Computed properties of KRbCdSnCl6 (R3)

KRbCdSnCl6 was built from Rb2CdSnCl6 (R-3) by replacing 50% of the Rb by K in an ordered pattern.

Method
HSE06: hybrid DFT (our DFT code), gave the structure
r2SCAN: meta-GGA DFT (our DFT code), relaxed for itself
HISS+SOC: hybrid DFT (our DFT code), relaxed for itself

Computing times, on virtual CPUs of a shared AMD EPYC server
Method | k-points | One run
HSE06 (our DFT code) | 4×4×4 | 1.8 min on 2 CPUs
r2SCAN (our DFT code) | 4×4×4 | 52 s on 1 CPU
SCAN (GPAW) | 4×4×4 | not given
TASK (VASP) | 4×4×4 | not given
HISS+SOC (our DFT code) | 2×2×2 | 2.5 min on 2 CPUs
One run is the wall time to compute the 10-atom cell from scratch, at fixed geometry with those k-points, plus any analysis of its bands, orbitals and charges, which differs between methods. Semilocal runs correct the energies, forces and stresses of HISS+SOC (our DFT code) for a coarse k-mesh, and a single run's time leaves them out.

HISS is a doubly range-separated hybrid on PBE, with exact exchange only at middle range.

Structure
The crystal is trigonal (R3). Its primitive cell in fractional coordinates:
a, b, c = 7.504, 7.504, 7.504 Å; α, β, γ = 60.91°, 60.91°, 60.91°
Cl 0.7712 0.1745 0.3131
Cl 0.2394 0.8455 0.6761
Cl 0.3131 0.7712 0.1745
Cl 0.6761 0.2394 0.8455
Cl 0.1745 0.3131 0.7712
Cl 0.8455 0.6761 0.2394
K 0.2273 0.2273 0.2273
Rb 0.7527 0.7527 0.7527
Cd 0.9992 0.9992 0.9992
Sn 0.501 0.501 0.501

Rb has 3 Cl at 3.28 Å; K has 6 Cl at 3.20 to 3.35 Å; Cd has 6 Cl at 2.63 to 2.67 Å.

Stability
At 0 K, HSE06 finds no imaginary vibration at the zone centre, though PBEsol in our DFT code finds it unstable against strain.

Properties
Band gap (eV): HSE06 gives 3.09, r2SCAN gives 2.58, HISS+SOC gives 3.48
Formation energy (eV/atom): HSE06 gives −1.527, r2SCAN gives −1.661
Volume per atom (Å³): HSE06 gives 30.49, r2SCAN gives 29.98, HISS+SOC gives 30.03
Harmonic-mean electron mass (m_e): r2SCAN gives 0.426
Harmonic-mean hole mass (m_e): r2SCAN gives 0.85

In HSE06 the gap is indirect.